HfTiI8 (C2)

HfTiI8 was built from TiI4 (C2/c) by replacing 50% of the Ti by Zr in an ordered pattern, then replacing Zr by Hf.

VASP relaxed the cell in PBE+D3(BJ), with PBE PAW potentials (Ti_sv, I, Hf_pv), a 450 eV cutoff, Gaussian smearing of 0.02 eV. That geometry also served for the hybrid HSE06 (VASP). A copy was also relaxed with the machine-learned potential MACE-MPA-0+D3(BJ).

Computing times, on virtual CPUs of a shared server
Method | k-points | One run
PBE+D3(BJ) (VASP) | 4×4×4 | not given
r2SCAN (Quantum ESPRESSO) | 4×4×4 | 14 min on 16 CPUs
HSE06 (VASP) | 2×2×2 | not given
MACE-MPA-0+D3(BJ) | n/a | under 1 s on 1 CPU
One run is the wall time to compute the 10-atom cell from scratch, at fixed geometry with those k-points, plus any analysis of its bands, orbitals and charges, which differs between methods.

Spin-orbit coupling is left out of the properties listed below, though the crystal holds I. The formation energy's elemental references include the I2 molecule.

data_HfTiI8
_symmetry_space_group_name_H-M 'C2'
_symmetry_Int_Tables_number 5
_cell_length_a 13.303
_cell_length_b 8.151
_cell_length_c 6.926
_cell_angle_alpha 90
_cell_angle_beta 90.47
_cell_angle_gamma 90
loop_
_atom_site_label
_atom_site_fract_x
_atom_site_fract_y
_atom_site_fract_z
Hf1 0 0.345 0.5
Ti1 0 0.661 0
I1 0.3814 0.1179 0.3242
I2 0.1189 0.3872 0.1652
I3 0.1311 0.1257 0.6532
I4 0.124 0.8663 0.1536

Property | Method and value
Band gap (eV) | PBE+D3(BJ) gives 1.00, HSE06 gives 1.86
Formation energy (eV/atom) | PBE+D3(BJ) gives −1.146, MACE-MPA-0+D3(BJ) gives −1.189
Volume per atom (Å³) | PBE+D3(BJ) gives 37.55, MACE-MPA-0+D3(BJ) gives 38.48
Bulk modulus (GPa) | MACE-MPA-0+D3(BJ) gives 10

In PBE+D3(BJ) the gap is nearly direct; the valence edge is mainly I p; the conduction edge is mainly Ti d.

At 0 K, MACE-MPA-0+D3(BJ) finds no imaginary vibration in a supercell of 80 atoms.